Hexagonal Fe6GaSb from first principles

The starting structure is that of Mn3Sn (P6_3/mmc), with Sn replaced by equal parts of Ga and Sb and Mn replaced by Fe in one ordered arrangement.

Method
The geometry is from PBE (Quantum ESPRESSO, 50 Ry cutoff) under symmetry constraints. Single-point runs followed with r2SCAN (VASP) and LDA (VASP).

Computing times, on virtual CPUs of a shared server
Method | k-points | One run
PBE (Quantum ESPRESSO) | 8×8×9 | 5.7 min on 8 CPUs
LDA (VASP) | 8×8×9 | not given
r2SCAN (VASP) | 8×8×9 | not given
One run is the wall time to compute the 8-atom cell from scratch, at fixed geometry with those k-points, plus any analysis of its bands, orbitals and charges, which differs between methods.

The density of states is a broadened average over interpolated bands, and can be 20% or more from the value at the Fermi level itself. The spins were started parallel.

Properties
Property | PBE | r2SCAN | LDA
Formation energy (eV/atom) | 0.006 | n/a | n/a
Spin moment per atom (μB) | 1.73 | 1.93 | 1.59
Volume per atom (Å³) | 13.08 | n/a | n/a
Density of states at E_F (states/eV per atom) | 0.67 | 0.53 | 0.86

It has no band gap in PBE, and the states at the Fermi level are mainly Fe d.

Structure
The crystal is hexagonal (P-6m2). Its primitive cell in JSON:
{"lattice_angstrom": [[5.31, 0.0, 0.0], [-2.655, 4.5986, 0.0], [0.0, 0.0, 4.2841]], "species": ["Fe", "Fe", "Fe", "Fe", "Fe", "Fe", "Ga", "Sb"], "fractional": [[0.8402, 0.6805, 0.5], [0.3195, 0.1598, 0.5], [0.8402, 0.1598, 0.5], [0.154, 0.3079, 0.0], [0.6921, 0.846, 0.0], [0.154, 0.846, 0.0], [0.6667, 0.3333, 0.0], [0.3333, 0.6667, 0.5]]}